Relaxed structures: RuO4

Hydrostatic pressure was applied to RuO4. The atoms and the lattice relaxed at each pressure.

RuO4 (C2/c), at 1.5 GPa, relaxed in r2SCAN+D3(BJ) (VASP):
{"group": "C2/c", "cell": {"a": 8.937, "b": 4.197, "c": 8.083, "beta": 116.69}, "sites": [["O", "8f", 0.1217, 0.0114, 0.431], ["O", "8f", 0.122, 0.4765, 0.1903], ["Ru", "4e", 0, 0.2441, 0.25]]}

RuO4 (C2/c), at 1.5 GPa, relaxed in rev-vdW-DF2 (VASP):
{"group": "C2/c", "cell": {"a": 9.027, "b": 4.249, "c": 8.166, "beta": 116.68}, "sites": [["O", "8f", 0.1214, 0.0118, 0.4304], ["O", "8f", 0.1216, 0.4743, 0.1904], ["Ru", "4e", 0, 0.2432, 0.25]]}

RuO4 (C2/c), at 3 GPa, relaxed in r2SCAN+D3(BJ) (VASP):
{"group": "C2/c", "cell": {"a": 8.809, "b": 4.125, "c": 7.957, "beta": 116.7}, "sites": [["O", "8f", 0.1235, 0.0074, 0.9338], ["O", "8f", 0.1236, 0.4804, 0.6893], ["Ru", "4e", 0, 0.2441, 0.75]]}

RuO4 (C2/c), at 3 GPa, relaxed in rev-vdW-DF2 (VASP):
{"group": "C2/c", "cell": {"a": 8.876, "b": 4.163, "c": 8.018, "beta": 116.71}, "sites": [["O", "8f", 0.1235, 0.4789, 0.1891], ["O", "8f", 0.1236, 0.0071, 0.4336], ["Ru", "4e", 0, 0.2432, 0.25]]}
